Relaxed structures: InAlNSb

In InAlNSb, every In atom was replaced by Ga or As. Each began in the structure of InAlNSb, and the atoms and the lattice relaxed within its symmetry.

InAlNSb (P3m1), relaxed in LDA (GPAW):
{"group": "P3m1", "cell": {"a": 3.83, "c": 6.496}, "sites": [["Al", "1a", 0, 0, 0.9386], ["In", "1c", "2/3", "1/3", 0.5695], ["N", "1a", 0, 0, 0.6534], ["Sb", "1c", "2/3", "1/3", 0.1385]]}

GaAlNSb (P3m1), unstable to distortion according to a learned potential, relaxed in r2SCAN (VASP):
{"group": "P3m1", "cell": {"a": 3.674, "c": 6.518}, "sites": [["Al", "1a", 0, 0, 0.9281], ["Ga", "1c", "2/3", "1/3", 0.5726], ["N", "1a", 0, 0, 0.6434], ["Sb", "1c", "2/3", "1/3", 0.1558]]}

GaAlNSb (P3m1), unstable to distortion according to a learned potential, relaxed in PBEsol (VASP):
{"group": "P3m1", "cell": {"a": 3.596, "c": 6.631}, "sites": [["Al", "1a", 0, 0, 0.9231], ["Ga", "1c", "2/3", "1/3", 0.5736], ["N", "1a", 0, 0, 0.6415], ["Sb", "1c", "2/3", "1/3", 0.1619]]}

GaAlNSb (P3m1), unstable to distortion according to a learned potential, relaxed in LDA (GPAW):
{"group": "P3m1", "cell": {"a": 3.586, "c": 6.526}, "sites": [["Al", "1a", 0, 0, 0.926], ["Ga", "1c", "2/3", "1/3", 0.5714], ["N", "1a", 0, 0, 0.6419], ["Sb", "1c", "2/3", "1/3", 0.1607]]}

AsAlNSb (P3m1), unstable to distortion according to a learned potential, relaxed in r2SCAN (VASP):
{"group": "P3m1", "cell": {"a": 4.034, "c": 5.908}, "sites": [["Al", "1a", 0, 0, 0.9466], ["As", "1c", "2/3", "1/3", 0.5859], ["N", "1a", 0, 0, 0.6279], ["Sb", "1c", "2/3", "1/3", 0.1397]]}

AsAlNSb (P3m1), unstable to distortion according to a learned potential, relaxed in LDA (GPAW):
{"group": "P3m1", "cell": {"a": 3.899, "c": 6.027}, "sites": [["Al", "1a", 0, 0, 0.936], ["As", "1c", "2/3", "1/3", 0.5945], ["N", "1a", 0, 0, 0.626], ["Sb", "1c", "2/3", "1/3", 0.1434]]}

AsAlNSb (P3m1), held on the lattice of InAlNSb, relaxed in r2SCAN (VASP):
{"group": "P3m1", "cell": {"a": 3.914, "c": 6.521}, "sites": [["Al", "1a", 0, 0, 0.9271], ["As", "1c", "2/3", "1/3", 0.597], ["N", "1a", 0, 0, 0.6392], ["Sb", "1c", "2/3", "1/3", 0.1368]]}

AsAlNSb (P3m1), held on the lattice of InAlNSb, relaxed in LDA (GPAW):
{"group": "P3m1", "cell": {"a": 3.829, "c": 6.497}, "sites": [["Al", "1a", 0, 0, 0.9248], ["As", "1c", "2/3", "1/3", 0.5957], ["N", "1a", 0, 0, 0.637], ["Sb", "1c", "2/3", "1/3", 0.1426]]}
